Computed properties of Fe6Co5Mn (Pmmm)

Fe6Co5Mn was built from Fe6Co5Ni (Pmmm; itself made from CoFe by substitution) by replacing Ni by Mn.

VASP relaxed the cell in PBEsol, with PBE PAW potentials (Mn_pv, Fe, Co), a 500 eV cutoff, Gaussian smearing of 0.1 eV.

Computing times, on virtual CPUs of a shared Intel Xeon server
Method | k-points | One run
PBEsol (VASP) | 11×6×4 | 4 min on 8 CPUs
One run is the wall time to compute the 12-atom cell from scratch, at fixed geometry with those k-points, plus any analysis of its bands, orbitals and charges, which differs between methods.

The formation energy's elemental references include antiferromagnetic fcc Mn. The density of states is a broadened average over interpolated bands, and can be 20% or more from the value at the Fermi level itself. The spins were started parallel, and another order may lie lower.

data_Fe6Co5Mn
_symmetry_space_group_name_H-M 'Pmmm'
_symmetry_Int_Tables_number 47
_cell_length_a 2.786
_cell_length_b 5.614
_cell_length_c 8.416
_cell_angle_alpha 90
_cell_angle_beta 90
_cell_angle_gamma 90
loop_
_atom_site_label
_atom_site_fract_x
_atom_site_fract_y
_atom_site_fract_z
Fe1 0 0.2499 0.1664
Fe2 0 0.2503 0.5
Co1 0.5 0.5 0.3338
Co2 0.5 0.5 0
Co3 0.5 0 0.3339
Mn1 0.5 0 0

Method | Formation energy (eV/atom) | Spin moment per atom (μB) | Volume per atom (Å³) | Density of states within 0.4 eV of E_F (states/eV per atom)
PBEsol | 0.007 | 2.18 | 10.97 | 0.91

It has no band gap in PBEsol, and the states at the Fermi level are mainly Fe d and Co d. The machine-learned potential SevenNet-l3i5 has no result, as it relaxes the crystal to another structure.